Trigonal MnCd2Zn3O6 from first principles

MnCd2Zn3O6 was built from MgCd2Zn3O6 (P3m1; itself made from ZnO by substitution) by replacing Mg by Mn.

PBE: plane-wave DFT (VASP), gave the structure
PET-OMat-S: machine-learned potential, relaxed for itself

Computing times, on virtual CPUs of a shared server
Method | k-points | One run
PBE (VASP) | 10×10×2 | 2.7 min on 6 CPUs
PET-OMat-S | n/a | under 1 s on 1 CPU
One run is the wall time to compute the 12-atom cell from scratch, at fixed geometry with those k-points, plus any analysis of its bands, orbitals and charges, which differs between methods.

The density of states is a broadened average over interpolated bands, and can be 20% or more from the value at the Fermi level itself. PBE often misses the gap of magnetic compounds like this one. The formation energy's elemental references include antiferromagnetic fcc Mn. The spins were started parallel, and another order may lie lower.

Property | Method and value
Formation energy (eV/atom) | PBE gives −1.242
Spin moment per atom (μB) | PBE gives 0.40
Volume per atom (Å³) | PBE gives 14.05, PET-OMat-S gives 14.18
Bulk modulus (GPa) | PET-OMat-S gives 106
Density of states within 0.4 eV of E_F (states/eV per atom) | PBE gives 0.08

It has no band gap in PBE, and the states at the Fermi level are mainly Mn d and O p.

At 0 K, PET-OMat-S finds no imaginary vibration in a supercell of 48 atoms.

The crystal is trigonal (P3m1). Its primitive cell in extended XYZ format, in Å:
12
Lattice="-1.7041 -2.9515 0 -1.7041 2.9515 0 0 0 -16.7593" pbc="T T T"
O -1.704 0.984 -11.777
O -1.704 -0.984 -14.343
O -1.704 0.984 -6.569
O -1.704 -0.984 -9.168
O -1.704 0.984 -0.799
O -1.704 -0.984 -3.372
Mn -1.704 -0.984 -11.19
Zn -1.704 0.984 -13.823
Zn -1.704 0.984 -8.521
Zn -1.704 0.984 -2.778
Cd -1.704 -0.984 -16.626
Cd -1.704 -0.984 -5.602